Relaxed structures: Li3BiS3

Hydrostatic pressure was applied to Li3BiS3. The atoms and the lattice relaxed at each pressure.

Li3BiS3 (R3c), relaxed in PBEsol (GPAW):
{"group": "R3c", "cell": {"a": 10.777, "c": 8.052}, "sites": [["Bi", "6a", 0, 0, 0.0049], ["Li", "18b", 0.0024, 0.392, 0.0936], ["S", "18b", 0.0953, 0.536, 0.8328]]}

Li3BiS3 (R3c), at 5 GPa, relaxed in PBEsol (GPAW):
{"group": "R3c", "cell": {"a": 10.359, "c": 7.534}, "sites": [["Bi", "6a", 0, 0, 0.4713], ["Li", "18b", 0.0869, 0.3602, 0.439], ["S", "18b", 0.0833, 0.2353, 0.1652]]}

Li3BiS3 (R3c), at 10 GPa, relaxed in PBEsol (GPAW):
{"group": "R3c", "cell": {"a": 10.125, "c": 7.285}, "sites": [["Bi", "6a", 0, 0, 0.4572], ["Li", "18b", 0.0999, 0.3703, 0.4422], ["S", "18b", 0.0724, 0.2341, 0.1667]]}

Li3BiS3 (R3c), at 15 GPa, relaxed in PBEsol (GPAW):
{"group": "R3c", "cell": {"a": 9.93, "c": 7.168}, "sites": [["Bi", "6a", 0, 0, 0.4525], ["Li", "18b", 0.1042, 0.3732, 0.4431], ["S", "18b", 0.0699, 0.2355, 0.1674]]}

Li3BiS3 (R3c), at 20 GPa, relaxed in PBEsol (GPAW):
{"group": "R3c", "cell": {"a": 9.753, "c": 7.102}, "sites": [["Bi", "6a", 0, 0, 0.451], ["Li", "18b", 0.1069, 0.3747, 0.4431], ["S", "18b", 0.0697, 0.2374, 0.1679]]}
